Trigonal Mg3Zn3S2Te4 from first principles

Mg3Zn3S2Te4 was built from Cd3Zn3S2Te4 (P3m1; itself made from CdTe by substitution) by replacing Cd by Mg.

The geometry is from r2SCAN (our DFT code, 500 eV cutoff) under symmetry constraints. Values from the hybrid HSE06 (our DFT code) and PBEsol (our DFT code) follow a separate relaxation.

Computing times, on virtual CPUs of a shared AMD EPYC server
Method | k-points | One run
r2SCAN (our DFT code) | 7×7×1 | 64 s on 1 CPU
PBEsol (our DFT code) | 7×7×1 | 30 s on 1 CPU
mBJ (VASP) | 7×7×1 | not given
HSE06 (our DFT code) | 4×4×1 | 85 s on 1 CPU
HISS (our DFT code) | 4×4×1 | 2 min on 1 CPU
HSE06 (VASP) | 4×4×1 | not given
One run is the wall time to compute the 12-atom cell from scratch, at fixed geometry with those k-points, plus any analysis of its bands, orbitals and charges, which differs between methods. Semilocal runs correct the energies, forces and stresses of HSE06 (our DFT code), HISS (our DFT code) and HSE06 (VASP) for a coarse k-mesh, and a single run's time leaves them out.

Spin-orbit coupling is left out of the properties listed below, though the crystal holds Te. The formation energy's elemental references include the S8 molecule. The HSE06 k-mesh is coarse, which can put its gap about 0.1 eV off.

Property | Method and value
Band gap (eV) | r2SCAN gives 1.03, HSE06 gives 1.48, PBEsol gives 0.54
Formation energy (eV/atom) | r2SCAN gives −0.905, HSE06 gives −0.905, PBEsol gives −0.710
Volume per atom (Å³) | r2SCAN gives 27.58, HSE06 gives 27.77, PBEsol gives 27.09
Bulk modulus (GPa) | PBEsol gives 47
Harmonic-mean electron mass (m_e) | r2SCAN gives 0.256, HSE06 gives 0.243, PBEsol gives 0.196

In r2SCAN the gap is direct; the valence edge is mainly Te p. AK13 in the program VASP disagrees on the harmonic-mean electron mass, giving 0.449 m_e.

At 0 K, r2SCAN finds no imaginary vibration at the zone centre.

Trigonal, P3m1 (No. 156), with a = 4.258 Å, c = 21.079 Å
S 1b (1/3, 2/3, 0.2976), 1a (0, 0, 0.7874)
Zn 1b (1/3, 2/3, 0.5062), 1a (0, 0, 0.6765), 1b (1/3, 2/3, 0.8155)
Mg 1a (0, 0, 0.9949), 1b (1/3, 2/3, 0.1819), 1a (0, 0, 0.3287)
Te 1a (0, 0, 0.1270), 1a (0, 0, 0.4617), 1b (1/3, 2/3, 0.6316), 1b (1/3, 2/3, 0.9410)